Relaxed structures: NbFeSb

In NbFeSb, every Nb atom was replaced by V or Ta. Each began in the structure of NbFeSb, and the atoms and the lattice relaxed within its symmetry.

VFeSb (F-43m), relaxed in MS2 (GPAW):
{"group": "F-43m", "cell": {"a": 5.733}, "sites": [["Fe", "4c", 0.25, 0.25, 0.25], ["Sb", "4b", 0, 0, 0.5], ["V", "4a", 0, 0, 0]]}

TaFeSb (F-43m), relaxed in MS2 (GPAW):
{"group": "F-43m", "cell": {"a": 5.88}, "sites": [["Fe", "4c", 0.25, 0.25, 0.25], ["Sb", "4b", 0, 0, 0.5], ["Ta", "4a", 0, 0, 0]]}

VFeSb (F-43m), held on the lattice of NbFeSb, spin-polarized, relaxed in MS2 (GPAW) (doubtful):
{"group": "F-43m", "cell": {"a": 5.891}, "sites": [["Fe", "4c", 0.25, 0.25, 0.25], ["Sb", "4b", 0, 0, 0.5], ["V", "4a", 0, 0, 0]]}
